Relaxed structures: NiRhF6

The amount of O in NiRhF6 was varied, by putting it in place of one F atom in cells of 32 and 8 atoms. In each cell the atoms and the lattice relaxed.

NiRhF6 (R-3), spin-polarized, relaxed in HSE06:
{"group": "R-3", "cell": {"a": 5.067, "c": 13.505}, "sites": [["F", "18f", 0.012, 0.3794, 0.2488], ["Ni", "3a", 0, 0, 0], ["Rh", "3b", 0, 0, 0.5]]}

O substituting for F in NiRhF6 (R-3), 4.17% O, spin-polarized, relaxed in HSE06:
32
Lattice="-5.046 2.9276 -4.5231 5.0619 2.9438 -4.4459 0.0414 -5.8398 -4.518" pbc="T T T"
F -1.836 -0.029 -10.154
F 1.044 -1.574 -10.125
F 0.94 1.685 -10.117
Ni 0.054 -2.895 -8.998
Ni 2.563 1.474 -8.961
F -3.373 -3.112 -7.888
F 1.692 -3.107 -7.859
F -0.624 -1.405 -7.871
F -3.467 0.156 -7.868
F 4.454 -1.379 -7.822
F 1.529 0.227 -7.815
F -0.903 1.3 -7.823
F 1.912 3.005 -7.843
F -0.958 4.547 -7.846
Rh -5.022 0.007 -6.782
Rh 2.574 -4.365 -6.742
Rh -0.051 0.005 -6.689
F -1.841 -2.973 -5.653
F 0.957 -1.276 -5.673
O -1.456 -0.191 -5.695
F -4.386 1.413 -5.668
F 1.019 -4.512 -5.642
F 3.542 -0.12 -5.61
F 0.651 1.435 -5.606
F -1.628 3.143 -5.63
F 3.438 3.141 -5.604
Ni 2.552 -1.443 -4.485
Ni -5.043 2.928 -4.524
F -0.87 -1.653 -3.378
F -0.982 1.6 -3.376
F 1.894 0.065 -3.335
Rh -2.52 1.462 -2.264

O substituting for F in NiRhF6 (R-3), 4.17% O, spin-polarized, relaxed in PBEsol (doubtful):
32
Lattice="-4.9037 2.8387 -4.4818 4.8725 2.8183 -4.377 0.0482 -5.6644 -4.4865" pbc="T T T"
F 0.904 -1.499 -9.995
F -1.718 -0.013 -10.026
F 0.86 1.517 -9.979
F -3.259 -2.926 -7.85
F 1.637 -2.947 -7.809
F -0.712 -1.415 -7.804
F 4.202 -1.424 -7.752
F -3.3 0.072 -7.83
F 1.513 0.183 -7.768
F 1.744 2.849 -7.771
F -0.883 4.309 -7.773
F -0.894 1.324 -7.744
Rh -2.461 4.245 -6.669
Rh -0.088 -0.034 -6.599
F 0.91 -4.323 -5.572
F -1.686 -2.854 -5.577
F 0.889 -1.372 -5.594
O -1.552 -0.108 -5.583
F -4.183 1.411 -5.604
F 3.322 -0.088 -5.517
F 0.698 1.382 -5.523
F -1.605 2.936 -5.532
F 3.285 2.916 -5.498
Ni -2.371 -1.373 -4.543
Ni -4.901 2.835 -4.484
Ni 2.46 -1.423 -4.431
Ni -0.005 2.826 -4.426
F -0.823 -1.504 -3.381
F -0.871 1.483 -3.35
F 1.74 0.003 -3.318
Rh 0.023 -2.834 -2.25
Rh -2.446 1.42 -2.243

O substituting for F in NiRhF6 (R-3), 4.17% O, spin-polarized, relaxed in r2SCAN:
32
Lattice="-4.896 2.8387 -4.5117 4.8855 2.8384 -4.4161 0.041 -5.6655 -4.5094" pbc="T T T"
F 0.925 -1.469 -10.063
F -1.7 -0.015 -10.1
F 0.859 1.525 -10.055
Ni 0.041 -2.822 -8.968
F -3.249 -2.927 -7.886
F 1.656 -2.936 -7.856
F -0.718 -1.4 -7.854
F -3.306 0.069 -7.874
F 4.202 -1.384 -7.806
F 1.534 0.174 -7.811
F -0.864 1.34 -7.8
F 1.743 2.879 -7.827
F -0.876 4.316 -7.829
Rh -0.07 -0.013 -6.656
Rh -2.45 4.257 -6.719
F 0.913 -4.308 -5.608
F -1.685 -2.866 -5.615
F 0.89 -1.353 -5.642
O -1.527 -0.116 -5.648
F 3.345 -0.06 -5.56
F -4.167 1.394 -5.637
F 0.716 1.392 -5.563
F -1.615 2.946 -5.58
F 3.286 2.936 -5.552
Ni -2.387 -1.384 -4.549
Ni 2.465 -1.413 -4.463
Ni -4.894 2.837 -4.512
F -0.813 -1.506 -3.393
F -0.886 1.475 -3.378
F 1.735 0.025 -3.336
Rh 0.021 -2.835 -2.257
Rh -2.444 1.418 -2.256

O substituting for F in NiRhF6 (R-3), 16.7% O, spin-polarized, relaxed in HSE06:
8
Lattice="2.534 -4.386 0.0049 -5.0081 0.0074 -0.0664 -0.0265 2.9197 -4.4575" pbc="T T T"
Ni -2.485 -1.453 -4.518
F -0.88 -1.631 -3.354
F -3.167 0.051 -3.398
F -1 1.634 -3.33
Rh -0.055 -2.932 -2.206
O -1.466 -3.091 -1.217
F -1.596 0.169 -1.187
F 0.664 -1.506 -1.122

O substituting for F in NiRhF6 (R-3), 16.7% O, spin-polarized, relaxed in PBEsol:
8
Lattice="2.4904 -4.2372 -0.0178 -4.8195 0.0659 -0.1081 -0.099 2.7553 -4.3506" pbc="T T T"
F -3.165 0.001 -3.383
F -0.839 -1.491 -3.343
F -0.913 1.513 -3.306
Rh -0.048 -2.858 -2.191
O -1.519 -2.877 -1.167
F 0.741 -1.447 -1.081
F -1.571 0.046 -1.148
Ni -2.268 -4.134 -0.184

O substituting for F in NiRhF6 (R-3), 16.7% O, spin-polarized, relaxed in r2SCAN:
8
Lattice="2.4735 -4.2401 -0.0104 -4.8301 0.0406 -0.0947 -0.0711 2.781 -4.3991" pbc="T T T"
F -0.824 -1.489 -3.362
F -3.168 0.007 -3.393
F -0.912 1.505 -3.327
Rh -0.053 -2.85 -2.2
O -1.519 -2.893 -1.203
F -1.582 0.051 -1.154
F 0.746 -1.45 -1.095
Ni -2.305 -4.166 -0.141
